Computed properties of Sb3AlB2P6 (P31m)

This crystal was derived from GaBP2 (R3m; itself made from GaP by substitution) by replacing 33.3% of the B by Al in an ordered pattern, then replacing Ga by Sb.

PBE: plane-wave DFT, gave the structure
PET-MAD-S 1.6: machine-learned potential, relaxed for itself

Computing times, on virtual CPUs of a shared Intel Xeon (Granite Rapids) server
Method | k-points | One run
PBE | 6×6×5 | 72 s on 1 CPU
r2SCAN | 6×6×5 | 44 s on 1 CPU
PET-MAD-S 1.6 | n/a | under 1 s on 1 CPU
One run is the wall time to compute the 12-atom cell from scratch, at fixed geometry with those k-points, plus any analysis of its bands, orbitals and charges, which differs between methods.

The cell's proportions changed by 45% as it relaxed. The density of states is a broadened average over interpolated bands, and can be 20% or more from the value at the Fermi level itself. The formation energy's elemental references include orthorhombic P.

Trigonal, P31m (No. 157), with a = 6.246 Å, c = 7.201 Å
Al 1a (0, 0, 0.004)
B 2b (1/3, 2/3, 0.990)
P 2b (1/3, 2/3, 0.708), 1a (0, 0, 0.672), 3c (0, 0.6238, 0.071)
Sb 3c (0, 0.3472, 0.489)

Property | Method and value
Formation energy (eV/atom) | PBE gives 0.083, PET-MAD-S 1.6 gives 0.043
Volume per atom (Å³) | PBE gives 20.27, PET-MAD-S 1.6 gives 20.33
Bulk modulus (GPa) | PET-MAD-S 1.6 gives 43
Density of states within 0.4 eV of E_F (states/eV per atom) | PBE gives 0.22

It has no band gap in PBE, and the states at the Fermi level are mainly P p and Sb p.

At 0 K, PET-MAD-S 1.6 finds no imaginary vibration in a supercell of 48 atoms. In PBE it is unstable against its elements.